Crystal record: U2RhTl8 (P4/mmm)

U2RhTl8 was derived from U2RhIn8 (P4/mmm) by replacing In by Cd, then replacing Cd by Tl.

Our DFT code relaxed the cell in PBEsol, with our DFT code's soft PAW datasets, plane waves to 420 eV, Gaussian smearing of 0.1 eV. That geometry also served for the hybrid HSE06 (our DFT code).

Computing times, on virtual CPUs of a shared AMD EPYC server
Method | k-points | One run
PBEsol (our DFT code) | 6×6×4 | 1.9 min on 2 CPUs
OFR2 (VASP) | 6×6×4 | not given
HSE06 (our DFT code) | 6×6×4 | 15 min on 16 CPUs
One run is the wall time to compute the 11-atom cell from scratch, at fixed geometry with those k-points, plus any analysis of its bands, orbitals and charges, which differs between methods.

In compounds of U, Np and Pu the orbital moment opposes the spin and is usually the larger, so a spin moment doesn't compare with a measured moment. Several 5f metals to which DFT gives moments, such as δ-Pu and UAl2, really have no magnetic order. Spin-orbit coupling is strong in a 5f shell, and a method leaves it out unless its name or settings say otherwise. Spin-orbit coupling splits 5f bands by about 1 eV, so the gaps, masses and densities of states of a method without it are rough. PBEsol: Without a Hubbard U, the 5f levels lie too near the Fermi level, and PBEsol's volumes for magnetic 5f compounds are typically 4 to 5% below the measured ones. HSE06: A partly filled 5f shell can settle in one of several states, which need not be the lowest, nor the same in every cell. HSE06 tends to make a metal's bands too wide and its moments too large, so a GGA is often nearer to measurement. The density of states is a broadened average over interpolated bands, and can be 20% or more from the value at the Fermi level itself. Bulk U2RhTl8 was computed with parallel spins. At its relaxed geometry under PBEsol, the lower of two antiparallel starts ends within 15 meV per magnetic atom, so the true order is left open.

The crystal is tetragonal (P4/mmm). Its primitive cell in POSCAR format:
U2RhTl8
1.0
5.4977 0 0
0 5.4977 0
0 0 9.3613
Rh Tl U
1 8 2
Direct
0.5 0.5 0
0 0.5 0.5
0.5 0 0.5
0 0.5 0.8485
0.5 0 0.8485
0 0.5 0.1515
0.5 0 0.1515
0 0 0.6866
0 0 0.3134
0.5 0.5 0.6421
0.5 0.5 0.3579

Method | Formation energy (eV/atom) | Spin moment per atom (μB) | Volume per atom (Å³) | Density of states within 0.4 eV of E_F (states/eV per atom)
PBEsol | 0.339 | 0.40 | 25.72 | 1.27
HSE06 | n/a | 0.50 | n/a | 0.56

It has no band gap in PBEsol, and the states at the Fermi level are mainly U f. It has none in HSE06 either. rVV10 in our DFT code has no result, as it didn't converge within the allowed steps. r2SCAN in the program VASP has no result, as it relaxes the crystal to another structure.

At 0 K, PBEsol finds it unstable against strain. In PBEsol it is unstable against its elements.